Relaxed structures: Sn3Si5

The amount of Sb in strained Sn3Si5 was varied, by putting it in place of one Sn atom (site 1 of 3) in cells of 32 and 16 atoms. In each cell the atoms and the lattice normal to the strained plane relaxed.

Sn3Si5 (R3m), under +1.6% of biaxial strain in the (0001) plane, relaxed in revPBE (SIESTA):
{"group": "R3m", "cell": {"a": 4.182, "c": 41.594}, "sites": [["Si", "3a", 0, 0, 0.1256], ["Si", "3a", 0, 0, 0.1826], ["Si", "3a", 0, 0, 0.3721], ["Si", "3a", 0, 0, 0.6313], ["Si", "3a", 0, 0, 0.6886], ["Sn", "3a", 0, 0, 0.4359], ["Sn", "3a", 0, 0, 0.8722], ["Sn", "3a", 0, 0, 0.9417]]}

Sb substituting for Sn (site 1 of 3) in Sn3Si5 (R3m), under +1.6% of biaxial strain in the (0001) plane, 8.33% Sb, relaxed in LDA (VASP):
{"group": "R3m", "cell": {"a": 8.364, "c": 39.834}, "sites": [["Sb", "3a", 0, 0, 0.9424], ["Si", "3a", 0, 0, 0.1246], ["Si", "3a", 0, 0, 0.183], ["Si", "3a", 0, 0, 0.3706], ["Si", "3a", 0, 0, 0.6313], ["Si", "3a", 0, 0, 0.6899], ["Si", "9b", 0.0005, 0.5003, 0.3714], ["Si", "9b", 0.0019, 0.5009, 0.69], ["Si", "9b", 0.0031, 0.5015, 0.1833], ["Si", "9b", 0.1669, 0.3339, 0.458], ["Si", "9b", 0.1696, 0.3392, 0.9646], ["Sn", "3a", 0, 0, 0.436], ["Sn", "3a", 0, 0, 0.8703], ["Sn", "9b", 0.0013, 0.5007, 0.8719], ["Sn", "9b", 0.1668, 0.3336, 0.7696], ["Sn", "9b", 0.1683, 0.3367, 0.2752]]}

Sb substituting for Sn (site 1 of 3) in Sn3Si5 (R3m), under +1.6% of biaxial strain in the (0001) plane, 8.33% Sb, relaxed in revPBE (SIESTA):
{"group": "R3m", "cell": {"a": 8.364, "c": 41.705}, "sites": [["Sb", "3a", 0, 0, 0.9418], ["Si", "3a", 0, 0, 0.1255], ["Si", "3a", 0, 0, 0.1823], ["Si", "3a", 0, 0, 0.3713], ["Si", "3a", 0, 0, 0.6322], ["Si", "3a", 0, 0, 0.6893], ["Si", "9b", 0.0002, 0.5001, 0.3722], ["Si", "9b", 0.0005, 0.5003, 0.1254], ["Si", "9b", 0.0014, 0.5007, 0.6894], ["Si", "9b", 0.0036, 0.5018, 0.1821], ["Si", "9b", 0.1688, 0.3376, 0.9656], ["Sn", "3a", 0, 0, 0.4354], ["Sn", "3a", 0, 0, 0.8698], ["Sn", "9b", 0.001, 0.5005, 0.8721], ["Sn", "9b", 0.1667, 0.3334, 0.7693], ["Sn", "9b", 0.1682, 0.3364, 0.2748]]}

Sb substituting for Sn (site 1 of 3) in Sn3Si5 (R3m), under +1.6% of biaxial strain in the (0001) plane, 16.7% Sb, relaxed in LDA (VASP):
16
Lattice="-4.1821 0 0 -2.091 -3.6218 0 2.091 -1.2073 26.5462" pbc="T T T"
Si -2.091 -1.207 1.369
Sb -2.091 -3.622 2.288
Sn -2.091 -3.622 5.139
Si -4.182 -2.415 5.967
Si -4.182 -2.415 8.296
Sn -2.091 -1.207 9.17
Si -2.091 -1.207 11.76
Si -2.091 -3.622 12.38
Si -2.091 -3.622 14.719
Sn 0 -2.415 15.587
Sn 0 -2.415 18.385
Si -2.091 -1.207 19.257
Si -2.091 -1.207 21.589
Sn -2.091 -3.622 22.458
Si -2.091 -3.622 25.056
Si 0 -2.415 25.586

Sb substituting for Sn (site 1 of 3) in Sn3Si5 (R3m), under +1.6% of biaxial strain in the (0001) plane, 16.7% Sb, relaxed in revPBE (SIESTA):
16
Lattice="-4.1821 0 0 -2.091 -3.6218 0 2.091 -1.2073 28.1394" pbc="T T T"
Si -2.091 -1.207 1.278
Sb -2.091 -3.622 2.414
Sn -2.091 -3.622 5.578
Si -4.182 -2.415 6.521
Si -4.182 -2.415 8.887
Sn -2.091 -1.207 9.853
Si -2.091 -1.207 12.516
Si -2.091 -3.622 13.211
Si -2.091 -3.622 15.594
Sn 0 -2.415 16.548
Sn 0 -2.415 19.439
Si -2.091 -1.207 20.395
Si -2.091 -1.207 22.765
Sn -2.091 -3.622 23.719
Si -2.091 -3.622 26.388
Si 0 -2.415 27.044
